Computed properties of LuYRu2Si2 (P4mm)

LuYRu2Si2 was built from LaYRu2Si2 (P4mm) by replacing La by Lu.

Method
Structure relaxed by r2SCAN in our DFT code. Relaxed separately: the hybrid HSE06 (our DFT code).

Computing times, on virtual CPUs of a shared Intel Xeon server
Method | k-points | One run
r2SCAN (our DFT code) | 9×9×6 | 97 s on 1 CPU
r2SCAN+SOC (our DFT code) | 9×9×6 | 3.8 min on 1 CPU
MS-B86bl (VASP) | 9×9×6 | not given
HSE06 (our DFT code) | 7×7×5 | 80 s on 4 CPUs
PBEsol+DMFT (w2dynamics) | 10×10×6 | not given
One run is the wall time to compute the 6-atom cell from scratch, at fixed geometry with those k-points, plus any analysis of its bands, orbitals and charges, which differs between methods. DMFT's k-points and times are for primitive cells, which can have fewer atoms, and one run covers its bands and all the iterations of its loop.

The plasma energy is the unscreened one, from the bands' slopes on the Fermi surface, which was sampled on a fine grid of its own, and not on the k-mesh. It is not the plasmon's energy, which is shifted by transitions between bands. Among metals that have been measured, Drude fits to optical data mostly come within 10% of such values for simple and noble metals. They are up to about 40% lower for transition metals and their compounds, and lower still for strongly correlated ones. The mean over directions is a root mean square. The resistivity is only the part that phonons cause in a perfect, ordered crystal, by the Boltzmann equation with harmonic phonons and no thermal expansion. In tests, half of 74 compounds measured 1.1 to 2 times r2SCAN's value, or 1.2 to 2.1 times PBEsol's, in part from their defects. A quarter measured more, carbides often several times as much, and a few about a third less than was computed. The mean over directions is the inverse of the mean conductivity, and is near a polycrystal's value. HSE06 tends to make a metal's bands too wide and its moments too large, so a GGA is often nearer to measurement.

Properties
Method | Formation energy (eV/atom) | Volume per atom (Å³) | Resistivity from phonons at 300 K (mean over directions), in μΩ cm | Drude plasma energy (mean over directions), in eV
r2SCAN | −0.887 | 18.70 | 43.6 | 3.43
HSE06 | −0.981 | 18.70 | n/a | n/a

It has no band gap in r2SCAN. It has none in HSE06 either. Local-orbital rev-vdW-DF2 in the program CP2K has no result, as it failed a test of convergence. Dynamical mean-field theory (PBEsol+DMFT in w2dynamics; U = 4.7 eV and J = 0.62 eV on Ru d; no 4f states) describes the paramagnet at 600 K. Such results depend on U and J. The paramagnet is a Fermi liquid. It has a mass enhancement of 1.0 and no large unscreened d moment.

Stability
At 0 K, r2SCAN finds no imaginary vibration in a supercell of 108 atoms.

Structure
The crystal is tetragonal (P4mm). Its primitive cell in fractional coordinates:
a, b, c = 4.189, 4.189, 6.395 Å; α, β, γ = 90°, 90°, 90°
Si 0 0 0.4795
Si 0.5 0.5 0.8624
Y 0.5 0.5 0.3464
Ru 0.5 0 0.6738
Ru 0 0.5 0.6738
Lu 0 0 0.9839